Relaxed structures: NbRu3

In NbRu3, every Ru atom was replaced by Co, Mo, Rh or Ag. Each began in the structure of NbRu3, and the atoms and the lattice relaxed within its symmetry.

NbRh3 (Pm-3m), relaxed in PBE (VASP):
{"group": "Pm-3m", "cell": {"a": 3.89}, "sites": [["Nb", "1a", 0, 0, 0], ["Rh", "3c", 0, 0.5, 0.5]]}

NbAg3 (Pm-3m), relaxed in PBE (VASP):
{"group": "Pm-3m", "cell": {"a": 4.181}, "sites": [["Ag", "3c", 0, 0.5, 0.5], ["Nb", "1a", 0, 0, 0]]}

NbCo3 (Pm-3m), held on the lattice of NbRu3, spin-polarized, relaxed in PBE (VASP):
{"group": "Pm-3m", "cell": {"a": 3.892}, "sites": [["Co", "3c", 0, 0.5, 0.5], ["Nb", "1a", 0, 0, 0]]}
